Relaxed structures: GaPO4

Superlattices of GaPO4 and AlPO4 were built with (001) interfaces. Each has n planes of Ga and then n of Al, and n was varied. Each stands free: its atoms and lattice relaxed, so the two kinds of layer share one in-plane lattice. The two pure crystals are given unstrained, in the same structure.

AlGaP2O8 (C2), 1 + 1 superlattice, relaxed in LDA (VASP):
{"group": "C2", "cell": {"a": 6.944, "b": 6.928, "c": 6.823, "beta": 90.57}, "sites": [["Al", "2a", 0, 0.1824, 0], ["Ga", "2b", 0, 0.8139, 0.5], ["O", "4c", 0.0485, 0.6739, 0.2822], ["O", "4c", 0.0601, 0.3216, 0.2032], ["O", "4c", 0.1888, 0.0375, 0.9256], ["O", "4c", 0.2025, 0.969, 0.56], ["P", "4c", 0.1812, 0.4999, 0.2499]]}

AlGaP2O8 (C2), 2 + 2 superlattice, relaxed in LDA (VASP):
{"group": "C2", "cell": {"a": 6.928, "b": 6.945, "c": 13.654, "beta": 90.02}, "sites": [["Al", "4c", 0.1887, 0.0028, 0.8736], ["Ga", "4c", 0.1801, 0.9972, 0.3764], ["O", "4c", 0.024, 0.1979, 0.4072], ["O", "4c", 0.0249, 0.796, 0.3462], ["O", "4c", 0.0441, 0.8129, 0.8365], ["O", "4c", 0.0442, 0.193, 0.9102], ["O", "4c", 0.1719, 0.5606, 0.2279], ["O", "4c", 0.1734, 0.4436, 0.0246], ["O", "4c", 0.1788, 0.4474, 0.5149], ["O", "4c", 0.1803, 0.5486, 0.7325], ["P", "2a", 0, 0.3168, 0], ["P", "2b", 0, 0.3205, 0.5], ["P", "4c", 0.0062, 0.6814, 0.7487]]}

AlPO4 (C2221), relaxed in LDA (VASP):
{"group": "C222_1", "cell": {"a": 7.034, "b": 7.04, "c": 6.933}, "sites": [["Al", "4a", 0.1935, 0, 0.5], ["O", "8c", 0.0504, 0.1859, 0.5755], ["O", "8c", 0.169, 0.4339, 0.8036], ["P", "4b", 0, 0.3086, 0.75]]}
